Relaxed structures: Cu2GeSe3

In Cu2GeSe3, every Cu atom was replaced by Li or Au. Each began in the structure of Cu2GeSe3, and the atoms and the lattice relaxed within its symmetry.

Li2GeSe3 (Cc), relaxed in r2SCAN (VASP):
{"group": "Cc", "cell": {"a": 6.919, "b": 12.55, "c": 6.774, "beta": 104.72}, "sites": [["Ge", "4a", 0.4666, 0.0823, 0.472], ["Li", "4a", 0.0045, 0.0938, 0.0052], ["Li", "4a", 0.4828, 0.2501, 0.9932], ["Se", "4a", 0.1033, 0.4255, 0.3433], ["Se", "4a", 0.1091, 0.2674, 0.8709], ["Se", "4a", 0.1226, 0.0804, 0.3909]]}

Li2GeSe3 (Cc), relaxed in PBEsol (VASP):
{"group": "Cc", "cell": {"a": 6.823, "b": 12.534, "c": 6.718, "beta": 103.47}, "sites": [["Ge", "4a", 0.4665, 0.083, 0.4718], ["Li", "4a", 0.007, 0.0945, 0.0109], ["Li", "4a", 0.481, 0.2462, 0.9897], ["Se", "4a", 0.1074, 0.4262, 0.3417], ["Se", "4a", 0.1088, 0.2658, 0.8646], ["Se", "4a", 0.1183, 0.0811, 0.3968]]}

Au2GeSe3 (Cc), relaxed in PBEsol (VASP):
{"group": "Cc", "cell": {"a": 6.766, "b": 12.666, "c": 6.626, "beta": 94.37}, "sites": [["Au", "4a", 0.0953, 0.1446, 0.115], ["Au", "4a", 0.4245, 0.2283, 0.9021], ["Ge", "4a", 0.4631, 0.0768, 0.4746], ["Se", "4a", 0.0615, 0.2626, 0.8162], ["Se", "4a", 0.1126, 0.0647, 0.4539], ["Se", "4a", 0.1321, 0.4301, 0.3139]]}
